CdCuSi2P4 (I-4)

CdCuSi2P4 was derived from MgSiP2 (I-42d) by replacing Mg by Cu, then replacing 50% of the Cu by Cd in an ordered pattern.

How was it computed?
r2SCAN: meta-GGA DFT (our DFT code), gave the structure
HSE06: hybrid DFT (VASP), at the r2SCAN geometry
PBEsol: plane-wave DFT (our DFT code), relaxed for itself

Computing times, on virtual CPUs of a shared AMD EPYC server
Method | k-points | One run
r2SCAN (our DFT code) | 9×9×9 | 2.6 min on 1 CPU
PBEsol (our DFT code) | 9×9×9 | 95 s on 1 CPU
r2SCAN+D3(BJ) (our DFT code) | 9×9×9 | 98 s on 1 CPU
MS1 (VASP) | 9×9×9 | not given
HSE06 (VASP) | 8×8×8 | not given
One run is the wall time to compute the 8-atom cell from scratch, at fixed geometry with those k-points, plus any analysis of its bands, orbitals and charges, which differs between methods. HSE06 (VASP) takes its exact exchange from every second k-point along each axis.

The formation energy's elemental references include orthorhombic P. HSE06 tends to make a metal's bands too wide and its moments too large, so a GGA is often nearer to measurement. The density of states is a broadened average over interpolated bands, and can be 20% or more from the value at the Fermi level itself.

Where are the atoms?
The crystal is tetragonal (I-4). Its primitive cell in fractional coordinates:
a, b, c = 6.461, 6.461, 6.461 Å; α, β, γ = 129.73°, 129.73°, 73.83°
Cd 0.75 0.25 0.5
Cu 0 0 0
Si 0.25 0.75 0.5
Si 0.5 0.5 0
P 0.6116 0.6539 0.4959
P 0.3461 0.842 0.9577
P 0.158 0.1157 0.5041
P 0.8843 0.3884 0.0423

What does the calculation predict?
Property | Method and value
Formation energy (eV/atom) | r2SCAN gives −0.194, PBEsol gives −0.146
Volume per atom (Å³) | r2SCAN gives 19.45, PBEsol gives 19.15
Bulk modulus (GPa) | r2SCAN gives 90, PBEsol gives 91
Density of states within 0.4 eV of E_F (states/eV per atom) | r2SCAN gives 0.45, HSE06 gives 0.38, PBEsol gives 0.45
Shear modulus (GPa) | r2SCAN gives 31, PBEsol gives 28
Debye temperature from elasticity (K) | r2SCAN gives 357, PBEsol gives 335

It has no band gap in r2SCAN. It has none in HSE06 either.

What is known of its stability?
At 0 K, PBEsol finds no imaginary vibration at the zone centre. Its r2SCAN energy of mixing from CuSiP2 and CdSiP2 in the I-42d structure is +38 meV/atom.